Relaxed structures: Ca2PI

Hydrostatic pressure was applied to Ca2PI. The atoms and the lattice relaxed at each pressure.

Ca2PI (R-3m), relaxed in PBEsol (Quantum ESPRESSO):
{"group": "R-3m", "cell": {"a": 4.243, "c": 21.964}, "sites": [["Ca", "6c", 0, 0, 0.2304], ["I", "3a", 0, 0, 0], ["P", "3b", 0, 0, 0.5]]}

Ca2PI (R-3m), relaxed in optB88-vdW (VASP):
{"group": "R-3m", "cell": {"a": 4.282, "c": 22.153}, "sites": [["Ca", "6c", 0, 0, 0.2302], ["I", "3a", 0, 0, 0], ["P", "3b", 0, 0, 0.5]]}

Ca2PI (R-3m), relaxed in r2SCAN+D4 (VASP):
{"group": "R-3m", "cell": {"a": 4.292, "c": 22.165}, "sites": [["Ca", "6c", 0, 0, 0.2302], ["I", "3a", 0, 0, 0], ["P", "3b", 0, 0, 0.5]]}

Ca2PI (R-3m), at 2 GPa, relaxed in PBEsol (Quantum ESPRESSO):
{"group": "R-3m", "cell": {"a": 4.184, "c": 21.5}, "sites": [["Ca", "6c", 0, 0, 0.2314], ["I", "3a", 0, 0, 0], ["P", "3b", 0, 0, 0.5]]}

Ca2PI (R-3m), at 2 GPa, relaxed in optB88-vdW (VASP):
{"group": "R-3m", "cell": {"a": 4.222, "c": 21.694}, "sites": [["Ca", "6c", 0, 0, 0.2312], ["I", "3a", 0, 0, 0], ["P", "3b", 0, 0, 0.5]]}

Ca2PI (R-3m), at 4 GPa, relaxed in PBEsol (Quantum ESPRESSO):
{"group": "R-3m", "cell": {"a": 4.135, "c": 21.126}, "sites": [["Ca", "6c", 0, 0, 0.2323], ["I", "3a", 0, 0, 0], ["P", "3b", 0, 0, 0.5]]}

Ca2PI (R-3m), at 4 GPa, relaxed in optB88-vdW (VASP):
{"group": "R-3m", "cell": {"a": 4.173, "c": 21.324}, "sites": [["Ca", "6c", 0, 0, 0.2319], ["I", "3a", 0, 0, 0], ["P", "3b", 0, 0, 0.5]]}

Ca2PI (R-3m), at 8 GPa, relaxed in PBEsol (Quantum ESPRESSO):
{"group": "R-3m", "cell": {"a": 4.056, "c": 20.547}, "sites": [["Ca", "6c", 0, 0, 0.2335], ["I", "3a", 0, 0, 0], ["P", "3b", 0, 0, 0.5]]}

Ca2PI (R-3m), at 8 GPa, relaxed in optB88-vdW (VASP):
{"group": "R-3m", "cell": {"a": 4.093, "c": 20.748}, "sites": [["Ca", "6c", 0, 0, 0.2332], ["I", "3a", 0, 0, 0], ["P", "3b", 0, 0, 0.5]]}

Ca2PI (R-3m), at 8 GPa, relaxed in r2SCAN+D4 (VASP):
{"group": "R-3m", "cell": {"a": 4.106, "c": 20.76}, "sites": [["Ca", "6c", 0, 0, 0.2332], ["I", "3a", 0, 0, 0], ["P", "3b", 0, 0, 0.5]]}
